Ti2TaSn (Fm-3m)

The starting structure is a calculated one from the Alexandria database (agm002744793).

How was it computed?
The geometry is from r2SCAN (our DFT code, 500 eV cutoff) under symmetry constraints. Values from PBEsol (our DFT code) follow a separate relaxation.

Computing times, on virtual CPUs of a shared AMD EPYC server
Method | k-points | One run
r2SCAN (our DFT code) | 10×10×10 | 19 s on 1 CPU
PBEsol (our DFT code) | 10×10×10 | 12 s on 1 CPU
LAK (VASP) | 10×10×10 | not given
MS-B86bl (VASP) | 10×10×10 | not given
HSE06 (our DFT code) | 8×8×8 | 20 s on 4 CPUs
HSE12 (our DFT code) | 8×8×8 | 19 s on 4 CPUs
RPA@r2SCAN (VASP) | n/a | not given
PBEsol+DMFT (w2dynamics) | 16×16×16 | not given
One run is the wall time to compute the 4-atom cell from scratch, at fixed geometry with those k-points, plus any analysis of its bands, orbitals and charges, which differs between methods. The RPA's time for a cell covers about twenty starts of its program, on the primitive cell and several k-meshes, which count as one run. DMFT's k-points and times are for primitive cells, which can have fewer atoms, and one run covers its bands and all the iterations of its loop.

The plasma energy is the unscreened one, from the bands' slopes on the Fermi surface, which was sampled on a fine grid of its own, and not on the k-mesh. It is not the plasmon's energy, which is shifted by transitions between bands. Among metals that have been measured, Drude fits to optical data mostly come within 10% of such values for simple and noble metals. They are up to about 40% lower for transition metals and their compounds, and lower still for strongly correlated ones. Spin-orbit coupling can matter with Ta: in tests on metals with 5d elements, it lowered the plasma energy by 5% typically and 17% at most. The resistivity is only the part that phonons cause in a perfect, ordered crystal, by the Boltzmann equation with harmonic phonons and no thermal expansion. ABINIT's is scaled to our DFT code's PBEsol plasma energy. In tests, half of 74 compounds measured 1.1 to 2 times r2SCAN's value, or 1.2 to 2.1 times PBEsol's, in part from their defects. A quarter measured more, carbides often several times as much, and a few about a third less than was computed. Spin-orbit coupling is left out, and can matter with Ta: in tests with Ta, W, Re, Ir and Pt, leaving it out put the resistivity 4 to 36% low.

Where are the atoms?
data_Ti2TaSn
_symmetry_space_group_name_H-M 'Fm-3m'
_symmetry_Int_Tables_number 225
_cell_length_a 6.567
_cell_length_b 6.567
_cell_length_c 6.567
_cell_angle_alpha 90
_cell_angle_beta 90
_cell_angle_gamma 90
loop_
_atom_site_label
_atom_site_fract_x
_atom_site_fract_y
_atom_site_fract_z
Ti1 0.25 0.25 0.25
Sn1 0 0 0.5
Ta1 0 0 0

What is known of its stability?
At 0 K, r2SCAN finds no imaginary vibration in a supercell of 256 atoms. The RPA's numerical error is about 5 meV per atom in a crystal with a clear gap and 15 in one without, or at times three times that, so it doesn't resolve smaller differences. In RPA@r2SCAN (VASP), at the r2SCAN geometry, this crystal's formation energy from the elements is −0.222 eV/atom.

What does the calculation predict?
Property | r2SCAN | PBEsol
Formation energy (eV/atom) | −0.220 | −0.248
Volume per atom (Å³) | 17.70 | 17.28
Resistivity from phonons at 300 K (mean over directions), in μΩ cm | 37.8 | 37.2
Drude plasma energy (mean over directions), in eV | 3.66 | 3.62

It has no band gap in r2SCAN, and the states at the Fermi level are mainly Ti d and Ta d. It has none in HSE06 or HSE12 either. Dynamical mean-field theory (PBEsol+DMFT in w2dynamics; U = 3.7 eV and J = 0.57 eV on Ti d) describes the paramagnet at 600 K. Such results depend on U and J. The paramagnet is a Fermi liquid. It has a mass enhancement of 1.1 and no large unscreened d moment.